Au8In (C2/m)

The starting structure is a calculated one from the Alexandria database (agm002341537).

How was it computed?
The DFT code relaxed the cell in PBEsol, with the DFT code's soft PAW datasets, plane waves to 420 eV, Gaussian smearing of 0.1 eV. That geometry also served for the hybrid HSE06. A copy was also relaxed with the machine-learned potential PET-MAD-S 1.6 and r2SCAN.

Computing times, on virtual CPUs of a shared AMD EPYC server
Method | k-points | One run
PBEsol | 5×5×8 | 48 s on 1 CPU
r2SCAN | 5×5×8 | 43 s on 1 CPU
HSE06 | 5×5×8 | 52 s on 8 CPUs
HSE12s | 5×5×8 | 65 s on 8 CPUs
PET-MAD-S 1.6 | n/a | under 1 s on 1 CPU
One run is the wall time to compute the 9-atom cell from scratch, at fixed geometry with those k-points, plus any analysis of its bands, orbitals and charges, which differs between methods.

The relaxed crystal lies within 0.1 Å of the higher symmetry Immm. In a test of crystals so near a higher symmetry, about one in twenty had stopped over 1 meV per atom short of its minimum. PBEsol: This metal's shear constants change too much with the k-mesh or smearing to give. HSE06 tends to make a metal's bands too wide and its moments too large, so a GGA is often nearer to measurement. The density of states is a broadened average over interpolated bands, and can be 20% or more from the value at the Fermi level itself.

Where are the atoms?
{"space_group": "C2/m (No. 12)", "abc_angstrom": [9.565, 8.694, 4.183], "angles": [90, 115.73, 90], "sites": [["In", "2a", 0, 0, 0], ["Au", "4g", 0, 0.3338, 0], ["Au", "4i", 0.3336, 0, 0.3332], ["Au", "8j", 0.3329, 0.3329, 0.3331]]}

What is known of its stability?
At 0 K, PBEsol finds no imaginary vibration at the zone centre.

What does the calculation predict?
Property | PBEsol | HSE06 | PET-MAD-S 1.6 | r2SCAN
Formation energy (eV/atom) | −0.060 | n/a | −0.053 | −0.063
Volume per atom (Å³) | 17.41 | n/a | 18.19 | 17.91
Bulk modulus (GPa) | 159 | n/a | 111 | 142
Density of states at E_F (states/eV per atom) | 0.32 | 0.25 | n/a | 0.29
Highest phonon at Γ (cm⁻¹) | 141 | n/a | 120 | 133

It has no band gap in PBEsol. It has none in HSE06 or HSE12s either. With 7×7×11 k-points in place of 5×5×8, PBEsol gives a density of states at E_F of 0.29 states/eV per atom.